Computed properties of FeCl2F6 (R-3)

This crystal was derived from OsCl2F6 (R-3) by replacing Os by Fe.

r2SCAN+D3(BJ): meta-GGA DFT (VASP), gave the structure

Computing times, on virtual CPUs of a shared Intel Xeon server
Method | k-points | One run
r2SCAN+D3(BJ) (VASP) | 6×6×6 | not given
r2SCAN+D3(BJ) (GPAW) | 6×6×6 | 4.5 min on 8 CPUs
OFR2 (VASP) | 6×6×6 | not given
PBEsol+DMFT (w2dynamics) | 8×8×8 | not given
One run is the wall time to compute the 9-atom cell from scratch, at fixed geometry with those k-points, plus any analysis of its bands, orbitals and charges, which differs between methods. DMFT's k-points and times are for primitive cells, which can have fewer atoms, and one run covers its bands and all the iterations of its loop.

r2SCAN+D3(BJ) tends to overstate a metal's moments. r2SCAN+D3(BJ) often misses the gap of magnetic compounds like this one. The density of states is a broadened average over interpolated bands, and can be 20% or more from the value at the Fermi level itself. The spins were started parallel, and another order may lie lower. A review of the runs doubts the density of states, as the average over energy may be far from the value at the Fermi level itself, and can even change the other way.

Formation energy (eV/atom): r2SCAN+D3(BJ) gives −1.378
Spin moment per atom (μB): r2SCAN+D3(BJ) gives 0.22
Volume per atom (Å³): r2SCAN+D3(BJ) gives 14.72
Density of states at E_F (states/eV per atom): r2SCAN+D3(BJ) gives 0.59

It has no band gap in r2SCAN+D3(BJ), and the states at the Fermi level are mainly Cl p. In GPAW, r2SCAN+D3(BJ) gives a volume per atom of 15.05 Å³. Local-orbital LDA in the program SIESTA disagrees on the volume per atom, giving 12.87 Å³. The hybrid HSE06+D3(BJ) in the program VASP has no result, as it failed a test of convergence. Dynamical mean-field theory (PBEsol+DMFT in w2dynamics; U = 7.2 eV and J = 0.82 eV on Fe d; a static U of 4 eV on Cl p and 12 eV on F p) describes the paramagnet at 600 K. Such results depend on U and J, and some true Mott insulators stay metals. The paramagnet is a metal whose carriers scatter off the localised d electrons of Fe, so no mass enhancement is given. It has unscreened d moments of up to 3.0 μB.

The crystal is trigonal (R-3). Its primitive cell in extended XYZ format, in Å:
9
Lattice="3.618 2.0888 2.922 -3.618 2.0888 2.922 0 -4.1777 2.922" pbc="T T T"
F -0.461 -2.825 3.948
F 0.461 2.825 4.817
F 2.677 1.013 3.948
F -2.677 -1.013 4.817
F -2.216 1.812 3.948
F 2.216 -1.812 4.817
Cl 0 0 3.436
Cl 0 0 5.33
Fe 0 0 0